Relaxed structures: Mg3ZrIr4

In Mg3ZrIr4, every Ir atom was replaced by Cu, Pt or Au. Each began in the structure of Mg3ZrIr4, and the atoms and the lattice relaxed within its symmetry.

Mg3ZrIr4 (Im-3m), relaxed in optB88-vdW (VASP):
{"group": "Im-3m", "cell": {"a": 6.32}, "sites": [["Ir", "8c", 0.25, 0.25, 0.25], ["Mg", "6b", 0, 0, 0.5], ["Zr", "2a", 0, 0, 0]]}

Mg3ZrCu4 (Im-3m), relaxed in PBEsol (our DFT code):
{"group": "Im-3m", "cell": {"a": 6.307}, "sites": [["Cu", "8c", 0.25, 0.25, 0.25], ["Mg", "6b", 0, 0, 0.5], ["Zr", "2a", 0, 0, 0]]}

Mg3ZrPt4 (Im-3m), unstable to distortion according to a learned potential, relaxed in PBEsol (our DFT code):
{"group": "Im-3m", "cell": {"a": 6.386}, "sites": [["Mg", "6b", 0, 0, 0.5], ["Pt", "8c", 0.25, 0.25, 0.25], ["Zr", "2a", 0, 0, 0]]}

Mg3ZrAu4 (Im-3m), relaxed in PBEsol (our DFT code):
{"group": "Im-3m", "cell": {"a": 6.605}, "sites": [["Au", "8c", 0.25, 0.25, 0.25], ["Mg", "6b", 0, 0, 0.5], ["Zr", "2a", 0, 0, 0]]}

Mg3ZrAu4 (Im-3m), relaxed in optB88-vdW (VASP):
{"group": "Im-3m", "cell": {"a": 6.673}, "sites": [["Au", "8c", 0.25, 0.25, 0.25], ["Mg", "6b", 0, 0, 0.5], ["Zr", "2a", 0, 0, 0]]}

Mg3ZrAu4 (Im-3m), held on the lattice of Mg3ZrIr4, relaxed in r2SCAN (our DFT code):
{"group": "Im-3m", "cell": {"a": 6.28}, "sites": [["Au", "8c", 0.25, 0.25, 0.25], ["Mg", "6b", 0, 0, 0.5], ["Zr", "2a", 0, 0, 0]]}

Mg3ZrAu4 (Im-3m), held on the lattice of Mg3ZrIr4, relaxed in PBEsol (our DFT code):
{"group": "Im-3m", "cell": {"a": 6.255}, "sites": [["Au", "8c", 0.25, 0.25, 0.25], ["Mg", "6b", 0, 0, 0.5], ["Zr", "2a", 0, 0, 0]]}
